Relaxed structures: La6RuPt2Pd

One point defect at a time was put into La6RuPt2Pd: Pt vacancy (next to 6 La and 1 Ru); H interstitial. The perfect cell has 30 atoms. Its lattice was held, and the atoms relaxed.

La6RuPt2Pd (R3), relaxed in r2SCAN:
{"group": "R3", "cell": {"a": 7.252, "c": 20.218}, "sites": [["La", "9b", 0.0006, 0.6669, 0.9999], ["La", "9b", 0.0065, 0.3561, 0.5058], ["Pd", "3a", 0, 0, 0.4281], ["Pt", "3a", 0, 0, 0.0833], ["Pt", "3a", 0, 0, 0.5798], ["Ru", "3a", 0, 0, 0.9238]]}

La6RuPt2Pd (R3), relaxed in PBEsol:
{"group": "R3", "cell": {"a": 7.14, "c": 19.809}, "sites": [["La", "9b", 0.0067, 0.3632, 0.5057], ["La", "9b", 0.0084, 0.6749, 0.3336], ["Pd", "3a", 0, 0, 0.4297], ["Pt", "3a", 0, 0, 0.0809], ["Pt", "3a", 0, 0, 0.5773], ["Ru", "3a", 0, 0, 0.9263]]}

A neutral Pt vacancy (next to 6 La and 1 Ru) in La6RuPt2Pd (R3), 30-atom cell, relaxed in r2SCAN:
29
Lattice="-3.6259 6.2803 0 3.6259 6.2803 0 0 0 -20.2181" pbc="T T T"
Ru 0 0 -18.718
Pt 0 4.187 -18.558
La -1.256 6.366 -16.988
La 2.367 8.29 -16.988
La -1.111 10.465 -16.988
Pd 0 4.187 -15.364
Pt 0 8.374 -15.163
La 1.197 6.283 -13.466
La -2.409 8.382 -13.466
La 1.212 10.456 -13.466
Ru 0 8.374 -11.916
Pt 0 0 -11.735
La -1.07 6.312 -10.218
La 2.32 8.477 -10.218
La -1.25 10.331 -10.218
Pd 0 0 -8.661
Pt 0 4.187 -8.395
La 1.192 2.064 -6.724
La -2.434 4.216 -6.724
La 1.243 6.28 -6.724
Ru 0 4.187 -5.143
Pt 0 8.374 -5
La -1.099 2.189 -3.513
La 2.28 4.234 -3.513
La -1.181 6.138 -3.513
Pd 0 8.374 -1.875
La 1.271 6.296 0.001
La -2.435 8.311 0.001
La 1.164 10.513 0.001

A neutral Pt vacancy (next to 6 La and 1 Ru) in La6RuPt2Pd (R3), 30-atom cell, relaxed in PBEsol:
29
Lattice="-3.5699 6.1832 0 3.5699 6.1832 0 0 0 -19.8093" pbc="T T T"
Ru 0 0 -18.387
Pt 0 4.122 -18.141
La -1.264 6.308 -16.647
La 2.309 8.117 -16.647
La -1.045 10.307 -16.647
Pd 0 4.122 -15.111
Pt 0 8.244 -14.815
La 1.144 2.067 -13.202
La -2.352 4.159 -13.202
La 1.208 6.14 -13.202
Ru 0 8.244 -11.738
Pt 0 0 -11.441
La -1.005 6.215 -10
La 2.26 8.388 -10
La -1.255 10.13 -10
Pd 0 0 -8.506
Pt 0 4.122 -8.165
La 1.235 6.246 -6.584
La -2.348 8.174 -6.584
La 1.113 10.313 -6.584
Ru 0 4.122 -5.089
Pt 0 8.244 -4.801
La -1.011 2.145 -3.422
La 2.218 4.235 -3.422
La -1.207 5.986 -3.422
Pd 0 8.244 -1.875
La 1.217 6.187 -0.03
La -2.39 8.219 -0.03
La 1.173 10.327 -0.03

A neutral H interstitial in La6RuPt2Pd (R3), 30-atom cell, relaxed in r2SCAN:
31
Lattice="-3.6259 6.2803 0 3.6259 6.2803 0 0 0 -20.2181" pbc="T T T"
Ru 0 0 -18.716
Pt 0 4.187 -18.392
La -1.346 6.399 -16.978
La 2.383 8.195 -16.978
La -1.037 10.527 -16.978
Pd 0 4.187 -15.403
Pt 0 8.374 -15.189
La 1.206 6.289 -13.481
La -2.409 8.371 -13.481
La 1.202 10.461 -13.481
Ru 0 8.374 -11.949
Pt 0 0 -11.719
La -1.076 6.326 -10.213
La 2.312 8.465 -10.213
La -1.235 10.33 -10.213
Pd 0 0 -8.619
Pt 0 4.187 -8.419
La 1.195 6.309 -6.72
La -2.386 8.371 -6.72
La 1.191 10.441 -6.72
Ru 0 4.187 -5.312
Pt 0 8.374 -4.892
La -1.034 2.203 -3.434
La 2.235 4.283 -3.434
La -1.201 6.074 -3.434
Pd 0 8.374 -1.892
H 0 4.187 -1.779
Pt 0 0 -1.691
La 1.165 2.15 -0.038
La -2.346 4.196 -0.038
La 1.181 6.214 -0.038

A neutral H interstitial in La6RuPt2Pd (R3), 30-atom cell, relaxed in PBEsol:
31
Lattice="-3.5699 6.1832 0 3.5699 6.1832 0 0 0 -19.8093" pbc="T T T"
Ru 0 0 -18.372
Pt 0 4.122 -17.995
La -1.343 6.336 -16.635
La 2.324 8.036 -16.635
La -0.981 10.361 -16.635
Pd 0 4.122 -15.113
Pt 0 8.244 -14.835
La 1.142 2.058 -13.215
La -2.358 4.165 -13.215
La 1.216 6.143 -13.215
Ru 0 8.244 -11.75
Pt 0 0 -11.439
La -1.01 6.226 -10.007
La 2.253 8.379 -10.007
La -1.243 10.128 -10.007
Pd 0 0 -8.485
Pt 0 4.122 -8.203
La 1.209 6.254 -6.591
La -2.328 8.193 -6.591
La 1.119 10.286 -6.591
Ru 0 4.122 -5.206
Pt 0 8.244 -4.774
La -0.978 2.162 -3.366
La 2.187 4.255 -3.366
La -1.209 5.949 -3.366
Pd 0 8.244 -1.884
H 0 4.122 -1.722
Pt 0 0 -1.608
La 1.177 2.163 -0.048
La -2.285 4.082 -0.048
La 1.108 6.121 -0.048
